Relaxed structures: MgYCu4

One point defect at a time was put into MgYCu4: Y-on-Mg antisite; Y vacancy; Cu-on-Y antisite. The perfect cell has 24 atoms. Its lattice was held, and the atoms relaxed.

MgYCu4 (F-43m), relaxed in r2SCAN+SOC:
{"group": "F-43m", "cell": {"a": 7.168}, "sites": [["Cu", "16e", 0.1236, 0.1236, 0.3764], ["Mg", "4d", 0.25, 0.25, 0.75], ["Y", "4a", 0, 0, 0]]}

A neutral Y-on-Mg antisite in MgYCu4 (F-43m), 24-atom cell, relaxed in r2SCAN:
{"group": "P-43m", "cell": {"a": 7.169}, "sites": [["Cu", "4e", 0.1271, 0.1271, 0.1271], ["Cu", "12i", 0.1254, 0.374, 0.374], ["Mg", "3d", 0, 0, 0.5], ["Y", "1b", 0.5, 0.5, 0.5], ["Y", "4e", 0.2439, 0.2439, 0.7561]]}

A neutral Y-on-Mg antisite in MgYCu4 (F-43m), 24-atom cell, relaxed in PBEsol:
{"group": "P-43m", "cell": {"a": 7.12}, "sites": [["Cu", "4e", 0.1267, 0.1267, 0.1267], ["Cu", "12i", 0.1254, 0.3741, 0.3741], ["Mg", "3d", 0, 0, 0.5], ["Y", "1b", 0.5, 0.5, 0.5], ["Y", "4e", 0.2446, 0.2446, 0.7554]]}

A neutral Y-on-Mg antisite in MgYCu4 (F-43m), 24-atom cell, relaxed in r2SCAN+SOC:
{"group": "P-43m", "cell": {"a": 7.168}, "sites": [["Cu", "4e", 0.1271, 0.1271, 0.1271], ["Cu", "12i", 0.1255, 0.3741, 0.3741], ["Mg", "3d", 0, 0, 0.5], ["Y", "1b", 0.5, 0.5, 0.5], ["Y", "4e", 0.2438, 0.2438, 0.7562]]}

A neutral Y vacancy in MgYCu4 (F-43m), 24-atom cell, relaxed in r2SCAN:
{"group": "P-43m", "cell": {"a": 7.169}, "sites": [["Cu", "4e", 0.3776, 0.3776, 0.3776], ["Cu", "12i", 0.1269, 0.1269, 0.3804], ["Mg", "4e", 0.2144, 0.2144, 0.7856], ["Y", "3c", 0, 0.5, 0.5]]}

A neutral Y vacancy in MgYCu4 (F-43m), 24-atom cell, relaxed in PBEsol:
{"group": "P-43m", "cell": {"a": 7.12}, "sites": [["Cu", "4e", 0.3774, 0.3774, 0.3774], ["Cu", "12i", 0.1272, 0.1272, 0.3806], ["Mg", "4e", 0.2147, 0.2147, 0.7853], ["Y", "3c", 0, 0.5, 0.5]]}

A neutral Y vacancy in MgYCu4 (F-43m), 24-atom cell, relaxed in r2SCAN+SOC:
{"group": "P-43m", "cell": {"a": 7.168}, "sites": [["Cu", "4e", 0.3776, 0.3776, 0.3776], ["Cu", "12i", 0.1269, 0.1269, 0.3805], ["Mg", "4e", 0.2145, 0.2145, 0.7855], ["Y", "3c", 0, 0.5, 0.5]]}

A neutral Cu-on-Y antisite in MgYCu4 (F-43m), 24-atom cell, relaxed in r2SCAN:
{"group": "P-43m", "cell": {"a": 7.169}, "sites": [["Cu", "1a", 0, 0, 0], ["Cu", "4e", 0.3766, 0.3766, 0.3766], ["Cu", "12i", 0.1225, 0.1225, 0.3717], ["Mg", "4e", 0.227, 0.227, 0.773], ["Y", "3c", 0, 0.5, 0.5]]}

A neutral Cu-on-Y antisite in MgYCu4 (F-43m), 24-atom cell, relaxed in PBEsol:
{"group": "P-43m", "cell": {"a": 7.12}, "sites": [["Cu", "1a", 0, 0, 0], ["Cu", "4e", 0.3763, 0.3763, 0.3763], ["Cu", "12i", 0.1228, 0.1228, 0.3721], ["Mg", "4e", 0.228, 0.228, 0.772], ["Y", "3c", 0, 0.5, 0.5]]}

A neutral Cu-on-Y antisite in MgYCu4 (F-43m), 24-atom cell, relaxed in r2SCAN+SOC:
{"group": "P-43m", "cell": {"a": 7.168}, "sites": [["Cu", "1a", 0, 0, 0], ["Cu", "4e", 0.3766, 0.3766, 0.3766], ["Cu", "12i", 0.1224, 0.1224, 0.3717], ["Mg", "4e", 0.2272, 0.2272, 0.7728], ["Y", "3c", 0, 0.5, 0.5]]}
